HfZr3Se4Te4 (Cm)

The starting structure is that of ZrTe2 (P-3m1), with 1/4 of the Zr replaced by Hf and 1/2 of the Te replaced by Se in one ordered arrangement.

Method
r2SCAN+D3(BJ): meta-GGA DFT (our DFT code), gave the structure
rVV10: plane-wave DFT (our DFT code), relaxed for itself
HSE06+D3(BJ): hybrid DFT (our DFT code), at the r2SCAN+D3(BJ) geometry
LDA: plane-wave DFT (GPAW), at the r2SCAN+D3(BJ) geometry

Computing times, on virtual CPUs of a shared AMD EPYC server
Method | k-points | One run
r2SCAN+D3(BJ) (our DFT code) | 7×5×7 | 2.3 min on 4 CPUs
r2SCAN+D3(BJ) (VASP) | 7×5×7 | not given
rVV10 (our DFT code) | 7×5×7 | 3.3 min on 4 CPUs
LDA (GPAW) | 7×5×7 | not given
rMS-RPBEl (VASP) | 7×5×7 | not given
r2SCAN+SOC (our DFT code) | 7×5×7 | 9.8 min on 8 CPUs
HSE06+D3(BJ) (our DFT code) | 7×5×7 | 2.6 min on 16 CPUs
One run is the wall time to compute the 12-atom cell from scratch, at fixed geometry with those k-points, plus any analysis of its bands, orbitals and charges, which differs between methods.

HSE06+D3(BJ) tends to make a metal's bands too wide and its moments too large, so a GGA is often nearer to measurement. The density of states is a broadened average over interpolated bands, and can be 20% or more from the value at the Fermi level itself.

Structure
{"space_group": "Cm (No. 8)", "abc_angstrom": [27.018, 3.878, 6.695], "angles": [90, 104.11, 90], "sites": [["Se", "2a", 0.312, 0, 0.6459], ["Se", "2a", 0.9378, 0, 0.6012], ["Se", "2a", 0.4392, 0, 0.1111], ["Se", "2a", 0.5543, 0, 0.8853], ["Zr", "2a", 0.9958, 0, 0.9921], ["Zr", "2a", 0.2547, 0, 0.2594], ["Zr", "2a", 0.7546, 0, 0.7492], ["Te", "2a", 0.8231, 0, 0.1532], ["Te", "2a", 0.1846, 0, 0.8545], ["Te", "2a", 0.0647, 0, 0.3992], ["Te", "2a", 0.6839, 0, 0.348], ["Hf", "2a", 0.4952, 0, 0.5011]]}

Properties
Property | Method and value
Formation energy (eV/atom) | r2SCAN+D3(BJ) gives −1.298, rVV10 gives −1.055
Density of states within 0.4 eV of E_F (states/eV per atom) | r2SCAN+D3(BJ) gives 0.18, rVV10 gives 0.25, HSE06+D3(BJ) gives 0.13, LDA gives 0.25